Relaxed structures: Hf3AlN

In Hf3AlN, a fraction x of the N atoms was replaced by C. Every composition used one cell of 10 atoms with 2 of these sites, and the atoms and the lattice relaxed.

Hf6Al2CN (C2/m), relaxed in PBE (CP2K):
{"group": "C2/m", "cell": {"a": 11.446, "b": 3.337, "c": 8.953, "beta": 90.18}, "sites": [["Al", "4i", 0.2483, 0.5, 0.752], ["C", "2c", 0, 0, 0.5], ["Hf", "4i", 0.0421, 0, 0.7502], ["Hf", "4i", 0.1273, 0.5, 0.0399], ["Hf", "4i", 0.1287, 0.5, 0.4573], ["N", "2a", 0, 0, 0]]}

Hf3AlC (Cmcm), relaxed in PBE (CP2K):
{"group": "Cmcm", "cell": {"a": 3.355, "b": 11.511, "c": 9.024}, "sites": [["Al", "4c", 0, 0.2509, 0.25], ["C", "4a", 0, 0, 0], ["Hf", "4c", 0, 0.041, 0.75], ["Hf", "8f", 0, 0.3716, 0.5402]]}
